Relaxed structures: WPI

Biaxial strain was applied to a sheet of WPI in its plane. Positive strain is tensile. Only the atoms relaxed in the strained cells.

A sheet of WPI, relaxed in PBE:
3
Lattice="3.4427 0 0 -1.7214 2.9815 0 0 0 16.5113" pbc="T T F"
P 1.721 0.994 6.551
W 0 1.988 7.937
I 1.721 0.994 10.017

A sheet of WPI, -3% biaxial strain in its plane, relaxed in PBE:
3
Lattice="3.3397 0 0 -1.6698 2.8922 0 0 0 16.5113" pbc="T T F"
P 1.67 0.964 6.495
W 0 1.928 7.959
I 1.67 0.964 10.051

A sheet of WPI, -1.5% biaxial strain in its plane, relaxed in PBE:
3
Lattice="3.3913 0 0 -1.6957 2.937 0 0 0 16.5113" pbc="T T F"
P 1.696 0.979 6.524
W 0 1.958 7.946
I 1.696 0.979 10.035

A sheet of WPI, +1.5% biaxial strain in its plane, relaxed in PBE:
3
Lattice="3.4946 0 0 -1.7473 3.0264 0 0 0 16.5113" pbc="T T F"
P 1.747 1.009 6.581
W 0 2.018 7.926
I 1.747 1.009 9.998

A sheet of WPI, +3% biaxial strain in its plane, relaxed in PBE:
3
Lattice="3.5463 0 0 -1.7731 3.0711 0 0 0 16.5113" pbc="T T F"
P 1.773 1.024 6.611
W 0 2.047 7.914
I 1.773 1.024 9.979
